Relaxed structures: GaSb

In GaSb, one Sb atom in 16 was replaced by Si, P or S. All runs used one cell of 32 atoms, in which the atoms and the lattice relaxed.

Si substituting for Sb in GaSb (F-43m), 1 in 16, relaxed in PBEsol (VASP):
{"group": "I-43m", "cell": {"a": 12.143}, "sites": [["Ga", "8c", 0.1147, 0.1147, 0.8853], ["Ga", "24g", 0.1257, 0.374, 0.626], ["Sb", "6b", 0, 0, 0.5], ["Sb", "24g", 0.0018, 0.2475, 0.7525], ["Si", "2a", 0, 0, 0]]}

P substituting for Sb in GaSb (F-43m), 1 in 16, relaxed in PBEsol (VASP):
{"group": "I-43m", "cell": {"a": 12.136}, "sites": [["Ga", "8c", 0.1148, 0.1148, 0.8852], ["Ga", "24g", 0.1252, 0.3734, 0.6266], ["P", "2a", 0, 0, 0], ["Sb", "6b", 0, 0, 0.5], ["Sb", "24g", 0.0001, 0.2469, 0.7531]]}

S substituting for Sb in GaSb (F-43m), 1 in 16, relaxed in PBEsol (VASP):
{"group": "I-43m", "cell": {"a": 12.19}, "sites": [["Ga", "8c", 0.1189, 0.1189, 0.8811], ["Ga", "24g", 0.1243, 0.3736, 0.6264], ["S", "2a", 0, 0, 0], ["Sb", "6b", 0, 0, 0.5], ["Sb", "24g", 0.0014, 0.2476, 0.2476]]}
